Relaxed structures: Ge2BiSb3Te8

One point defect at a time was put into Ge2BiSb3Te8: Sb vacancy (next to 3 Sb and 3 Te); Ge interstitial; Cu interstitial. The perfect cell has 28 atoms. Its lattice was held, and the atoms relaxed.

Ge2BiSb3Te8 (Pm), relaxed in PBEsol (VASP):
{"group": "Pm", "cell": {"a": 7.346, "b": 4.272, "c": 13.376, "beta": 100.75}, "sites": [["Bi", "1a", 0.1423, 0, 0.4269], ["Ge", "1a", 0.9992, 0, 0.003], ["Ge", "1b", 0.4999, 0.5, 0.9966], ["Sb", "1a", 0.8432, 0, 0.5761], ["Sb", "1b", 0.3657, 0.5, 0.5864], ["Sb", "1b", 0.6437, 0.5, 0.4221], ["Te", "1a", 0.2939, 0, 0.8702], ["Te", "1a", 0.4256, 0, 0.2863], ["Te", "1a", 0.5758, 0, 0.7241], ["Te", "1a", 0.7067, 0, 0.1162], ["Te", "1b", 0.0718, 0.5, 0.7091], ["Te", "1b", 0.2111, 0.5, 0.1205], ["Te", "1b", 0.8009, 0.5, 0.8745], ["Te", "1b", 0.9204, 0.5, 0.2882]]}

A neutral Sb vacancy (next to 3 Sb and 3 Te) in Ge2BiSb3Te8 (Pm), 28-atom cell, relaxed in PBEsol (VASP):
27
Lattice="-7.3455 4.2725 0.0131 -7.3455 -4.2725 0.0131 4.8748 0 13.1324" pbc="T T T"
Ge -3.721 2.136 0.018
Ge -7.333 0.028 0.142
Ge -7.333 4.244 0.142
Te -2.459 -0.003 1.541
Te -6.082 -2.136 1.617
Te -9.805 0.003 1.554
Te -6.114 2.136 1.638
Te -8.604 -2.136 3.742
Te -8.722 2.136 3.823
Te -4.768 -0.161 3.976
Te -12.113 0.161 3.989
Sb -3.704 2.136 5.424
Bi 0.001 -0.053 5.498
Bi -7.345 0.053 5.511
Sb -6.029 -2.136 7.631
Sb -9.908 0.044 7.608
Sb -2.563 -0.044 7.595
Sb -6.097 2.136 7.699
Te -1.232 2.136 9.17
Te -1.254 -2.136 9.319
Te -4.93 -0.019 9.524
Te 2.415 0.019 9.511
Te -0.038 -0.003 11.447
Te -3.683 -2.136 11.503
Te -7.384 0.003 11.46
Te -3.659 2.136 11.48
Ge -6.135 2.136 13.042

A neutral Ge interstitial in Ge2BiSb3Te8 (Pm), 28-atom cell, relaxed in PBEsol (VASP):
29
Lattice="-7.3455 4.2725 0.0131 -7.3455 -4.2725 0.0131 4.8748 0 13.1324" pbc="T T T"
Te -9.799 0 1.503
Te -2.732 0 1.525
Te -5.964 -1.871 1.646
Te -5.964 1.871 1.646
Ge 0.028 0 2.144
Te -8.776 -2.073 3.886
Te -12.165 0 3.948
Te -8.776 2.073 3.886
Te -4.882 0 4.071
Bi -0.008 0 5.594
Bi -7.383 0 5.72
Sb -3.657 -2.15 5.795
Sb -3.657 2.15 5.795
Sb -6.185 -2.189 7.648
Sb -2.454 0 7.627
Sb -6.185 2.189 7.648
Sb -9.848 0 7.733
Te -4.865 0 9.299
Te -1.19 -2.117 9.442
Te 2.45 0 9.441
Te -1.19 2.117 9.442
Te 0.029 0 11.415
Te -3.65 -2.125 11.452
Te -7.347 0 11.469
Te -3.65 2.125 11.452
Ge -9.807 0 12.707
Ge -6.146 -2.132 13.105
Ge -2.477 0 13.124
Ge -6.146 2.132 13.105

A neutral Cu interstitial in Ge2BiSb3Te8 (Pm), 28-atom cell, relaxed in PBEsol (VASP):
29
Lattice="-7.3455 4.2725 0.0131 -7.3455 -4.2725 0.0131 4.8748 0 13.1324" pbc="T T T"
Ge -3.734 2.045 0.034
Ge -7.417 -0.035 0.101
Ge -7.568 3.91 0.206
Te -9.882 -0.095 1.584
Te -2.539 -0.079 1.626
Te -6.162 2.068 1.702
Te -6.127 -2.081 1.772
Te -8.72 -2.154 3.809
Te -12.276 -0.04 3.847
Te -8.718 2.056 3.823
Te -4.95 -0.043 3.936
Bi -0.012 0.001 5.547
Sb -3.663 2.111 5.649
Sb -3.648 -2.2 5.655
Bi -7.402 -0.024 5.664
Sb -6.173 -2.232 7.64
Sb -2.52 -0.037 7.557
Sb -6.174 2.137 7.635
Sb -9.929 -0.046 7.669
Te -1.208 -2.18 9.342
Te -4.854 0.025 9.285
Te -1.19 2.081 9.369
Te 2.432 -0.018 9.48
Te -3.77 -2.063 11.436
Te -7.21 -0.151 11.4
Te -0.04 -0.091 11.477
Te -3.664 2.101 11.495
Cu -1.504 -2.773 12.422
Ge -6.15 2.08 13.15
